Relaxed structures: FeCo3Pd2

The amount of Cu in FeCo3Pd2 was varied, by putting it in place of one Fe atom (next to 6 Fe and 6 Pd) in cells of 36 and 24 atoms. In each cell the atoms and the lattice relaxed.

Cu substituting for Fe (next to 6 Fe and 6 Pd) in FeCo3Pd2 (P3m1), 16.7% Cu, spin-polarized, relaxed in PBEsol (VASP):
{"group": "P31m", "cell": {"a": 4.502, "c": 24.844}, "sites": [["Co", "1a", 0, 0, 0.0379], ["Co", "1a", 0, 0, 0.191], ["Co", "1a", 0, 0, 0.7279], ["Co", "1a", 0, 0, 0.8812], ["Co", "2b", "1/3", "2/3", 0.038], ["Co", "2b", "1/3", "2/3", 0.1908], ["Co", "2b", "1/3", "2/3", 0.7279], ["Co", "2b", "1/3", "2/3", 0.8812], ["Co", "3c", 0, 0.3333, 0.1155], ["Co", "3c", 0, 0.3333, 0.8035], ["Cu", "1a", 0, 0, 0.3646], ["Fe", "2b", "1/3", "2/3", 0.3652], ["Fe", "3c", 0, 0.3334, 0.9595], ["Pd", "1a", 0, 0, 0.547], ["Pd", "2b", "1/3", "2/3", 0.5472], ["Pd", "3c", 0, 0.3333, 0.643], ["Pd", "3c", 0, 0.3337, 0.4509], ["Pd", "3c", 0, 0.334, 0.2776]]}

Cu substituting for Fe (next to 6 Fe and 6 Pd) in FeCo3Pd2 (P3m1), 25% Cu, spin-polarized, relaxed in PBEsol (VASP):
24
Lattice="2.5984 0 0 -1.2992 2.2503 0 0 0 49.7275" pbc="T T T"
Co 0 1.5 0.939
Co 1.299 0.75 2.866
Co 0 1.5 4.743
Pd 1.299 0.75 6.881
Cu 0 1.5 9.068
Pd 1.299 0.75 11.223
Pd 0 1.5 13.611
Pd 1.299 0.75 15.992
Co 0 1.5 18.101
Co 1.299 0.75 19.983
Co 0 1.5 21.911
Fe 1.299 0.75 23.859
Co 0 1.5 25.811
Co 1.299 0.75 27.736
Co 0 1.5 29.612
Pd 1.299 0.75 31.773
Fe 0 1.5 33.948
Pd 1.299 0.75 36.072
Pd 0 1.5 38.468
Pd 1.299 0.75 40.851
Co 0 1.5 42.958
Co 1.299 0.75 44.84
Co 0 1.5 46.769
Fe 1.299 0.75 48.717
